Ag7Pb3 (C2/m)

Ag7Pb3 was derived from Ag7Sn3 (C2/m) by replacing Sn by In, then replacing In by Pb.

Method
The DFT code relaxed the cell in r2SCAN, with the DFT code's soft PAW datasets, plane waves to 500 eV, Gaussian smearing of 0.1 eV. A copy was also relaxed with PBEsol and the machine-learned potential SevenNet-0.

Computing times, on virtual CPUs of a shared AMD EPYC server
Method | k-points | One run
r2SCAN | 8×8×6 | 95 s on 2 CPUs
PBEsol | 8×8×6 | 1.9 min on 1 CPU
HSE06 | 8×8×6 | 62 s on 16 CPUs
SevenNet-0 | n/a | under 1 s on 1 CPU
One run is the wall time to compute the 10-atom cell from scratch, at fixed geometry with those k-points, plus any analysis of its bands, orbitals and charges, which differs between methods.

The density of states is a broadened average over interpolated bands, and can be 20% or more from the value at the Fermi level itself.

Structure
data_Ag7Pb3
_symmetry_space_group_name_H-M 'C2/m'
_symmetry_Int_Tables_number 12
_cell_length_a 15.853
_cell_length_b 4.378
_cell_length_c 6.143
_cell_angle_alpha 90
_cell_angle_beta 102.61
_cell_angle_gamma 90
loop_
_atom_site_label
_atom_site_fract_x
_atom_site_fract_y
_atom_site_fract_z
Ag1 0 0 0
Ag2 0.2 0 0.6015
Ag3 0.4083 0 0.1899
Ag4 0.6006 0 0.3136
Pb1 0 0 0.5
Pb2 0.1938 0 0.1148

Stability
At 0 K, PBEsol finds no imaginary vibration at the zone centre, though SevenNet-0 finds a vibration that is very soft or unstable. In r2SCAN it is unstable against its elements.

Properties
Property | Method and value
Formation energy (eV/atom) | r2SCAN gives 0.100, PBEsol gives 0.098, SevenNet-0 gives 0.068
Volume per atom (Å³) | r2SCAN gives 20.81, PBEsol gives 19.99, SevenNet-0 gives 21.69
Bulk modulus (GPa) | PBEsol gives 80, SevenNet-0 gives 53
Density of states at E_F (states/eV per atom) | r2SCAN gives 0.32, PBEsol gives 0.32
Shear modulus (GPa) | PBEsol gives 15, SevenNet-0 gives 7

It has no band gap in r2SCAN, and the states at the Fermi level are mainly Pb p and Ag s. It has none in HSE06 either.